Crystal record: ScCo2TaO6 (R3)

This crystal was modelled from ScNi2TaO6 (R3) by replacing Ni by Co.

We optimised the atoms and lattice with plane-wave PBEsol in our DFT code, keeping the symmetry. For comparison we relaxed it with the hybrid HSE06 (our DFT code) and the machine-learned potential PET-OMat-S.

Computing times, on virtual CPUs of a shared AMD EPYC server
Method | k-points | One run
PBEsol (our DFT code) | 8×8×8 | 2.4 min on 1 CPU
r2SCAN (our DFT code) | 8×8×8 | 2.2 min on 1 CPU
MGGAC (VASP) | 8×8×8 | not given
HSE06 (our DFT code) | 8×8×8 | 1.8 min on 12 CPUs
HSE12s (our DFT code) | 8×8×8 | 2.8 min on 12 CPUs
HSE06 (VASP) | 4×4×4 | not given
PET-OMat-S | n/a | under 1 s on 1 CPU
One run is the wall time to compute the 10-atom cell from scratch, at fixed geometry with those k-points, plus any analysis of its bands, orbitals and charges, which differs between methods.

Bulk ScCo2TaO6 was computed with one antiparallel order, which can lower its symmetry. At its relaxed geometry under PBEsol, the parallel order ends within 15 meV per magnetic atom, so the true order is left open. A review of the runs doubts the band gap, spin moment per atom, formation energy and volume per atom from HSE06 (our DFT code), HSE12s (our DFT code) and HSE06 (VASP), as the run may have ended in a false, metastable or unconverged electronic or spin state.

The crystal is trigonal (R3). Its primitive cell in fractional coordinates:
a, b, c = 5.549, 5.549, 5.549 Å; α, β, γ = 53.67°, 53.67°, 53.67°
O 0.0713 0.39 0.7358
O 0.39 0.7358 0.0713
O 0.7358 0.0713 0.39
O 0.8963 0.6053 0.1975
O 0.6053 0.1975 0.8963
O 0.1975 0.8963 0.6053
Sc 0.3022 0.3022 0.3022
Co 0.99 0.99 0.99
Co 0.4983 0.4983 0.4983
Ta 0.7982 0.7982 0.7982

Property | PBEsol | HSE06 | PET-OMat-S
Band gap (eV) | 0.22 | 1.42 | n/a
Formation energy (eV/atom) | −2.180 | −2.385 | n/a
Spin moment per atom (μB) | 0.20 | 0.20 | n/a
Volume per atom (Å³) | 10.29 | 10.52 | 11.35

The PBEsol gap is so narrow that the bands may be crossed or inverted. MGGAC in the program VASP disagrees on the spin moment per atom, giving 0.02 μB. The hybrid HSE12s in our DFT code disagrees on the band gap, giving 1.83 eV. PBEsol+DMFT in the program w2dynamics has no result, as it moved more charge than its fixed density allows.

At 0 K, PBEsol finds no imaginary vibration at the zone centre, though r2SCAN in our DFT code finds it unstable, with imaginary vibration at the zone centre (down to 1547i cm⁻¹).